Relaxed structures: PbSi4Ge5

In PbSi4Ge5, one Ge atom in 25 (site 1 of 3) was replaced by C or As. All runs used one cell of 50 atoms, in which the atoms and the lattice relaxed.

C substituting for Ge (site 1 of 3) in PbSi4Ge5 (I-4m2), 1 in 25, relaxed in PBE:
50
Lattice="-4.0087 -8.0151 0 8.0204 -4.0091 0 -2.0059 6.0121 14.4546" pbc="T T T"
Pb 5.959 -6.079 0.07
Pb -2.004 -6.012 0.142
Pb 2.062 -1.938 0.07
Ge 0 -2.004 1.772
Ge 3.93 -9.942 1.881
Ge 0.082 -6.09 1.881
Ge 3.91 -6.078 1.862
Ge 4.111 -1.939 1.862
Si -0.064 -4.015 3.111
Si 4.01 -4.008 3.103
Si 0.064 0.007 3.111
Si 0.361 -8.025 3.373
Si 3.652 -8.007 3.373
C 2.006 -8.016 4.535
Ge 1.978 -4.119 4.475
Ge -2.127 -3.982 4.485
Ge 6.043 -3.897 4.475
Ge 2.128 -0.026 4.485
Si 2.003 -6.326 5.652
Si 6.018 -1.691 5.652
Si -2.004 -6.012 5.845
Si 2.006 -2.062 5.84
Si -2.005 -1.946 5.84
Ge 0.043 -6.067 7.142
Ge 3.971 -6.06 7.137
Ge 4.05 -1.957 7.137
Ge -0.042 2.059 7.142
Ge 0 -2.004 7.201
Si 0.034 -4.035 8.535
Si 4.01 -4.008 8.495
Si -0.033 0.027 8.535
Si -3.996 -4.005 8.58
Si 3.996 -0.003 8.58
Ge -1.98 -4.019 9.937
Ge 2.022 -3.998 9.927
Ge -2.021 -0.01 9.927
Ge 1.98 0.012 9.937
Ge 6.015 -0.001 9.948
Si 2.006 -6.013 11.337
Si -2.003 -2.002 11.334
Si 2.003 -2.005 11.334
Si -2.005 2.005 11.337
Si 2.005 2.004 11.335
Ge -4.019 -1.964 12.71
Ge 0 -2.004 12.694
Ge 4.019 -2.044 12.71
Ge 3.998 1.941 12.7
Ge 0.011 2.066 12.7
Pb 0.021 -4.042 14.443
Pb -0.02 0.035 14.443

As substituting for Ge (site 1 of 3) in PbSi4Ge5 (I-4m2), 1 in 25, relaxed in PBE:
50
Lattice="-4.0555 -8.1113 0 8.1104 -4.0554 0 -2.0275 6.0833 14.5518" pbc="T T T"
Pb -2.028 -6.083 0.013
Pb 6.083 -6.092 0.003
Pb 2.027 -2.019 0.003
Ge 4.038 -10.146 1.783
Ge 0.016 -6.076 1.783
Ge 4.039 -6.076 1.777
Ge 0 -2.028 1.78
Ge 4.071 -2.035 1.777
Si -0.028 -8.113 3.112
Si 4.083 -8.11 3.112
Si -0.01 -4.052 3.133
Si 4.055 -4.055 3.136
Si 0.01 -0.003 3.133
As 2.027 -8.111 4.527
Ge -2.029 -4.051 4.534
Ge 2.023 -4.054 4.508
Ge 6.087 -4.057 4.508
Ge 2.029 -0.005 4.534
Si -2.028 -6.083 5.898
Si 2.028 -6.057 5.924
Si 6.083 -2.054 5.924
Si -2.023 -2.019 5.903
Si 2.023 -2.037 5.903
Ge -0.01 -6.092 7.283
Ge 4.067 -6.092 7.28
Ge 0 -2.028 7.279
Ge 4.043 -2.019 7.28
Ge 0.01 2.036 7.283
Si 4.055 -4.055 8.646
Si -4.055 -4.056 8.662
Si 0.006 -4.055 8.651
Si -0.006 -0.001 8.651
Si 4.055 0 8.662
Ge -2.023 -4.058 10.031
Ge 2.03 -4.054 10.03
Ge -2.03 -0.002 10.03
Ge 2.023 0.002 10.031
Ge 6.083 0 10.037
Si 2.028 -6.082 11.416
Si -2.03 -2.029 11.415
Si 2.03 -2.027 11.415
Si -2.029 2.027 11.416
Si 2.028 2.028 11.414
Ge -4.057 -2.023 12.772
Ge 0 -2.028 12.76
Ge 4.057 -2.033 12.772
Ge 0.002 2.04 12.765
Ge 4.053 2.016 12.765
Pb 0.003 -4.058 14.532
Pb -0.003 0.003 14.532
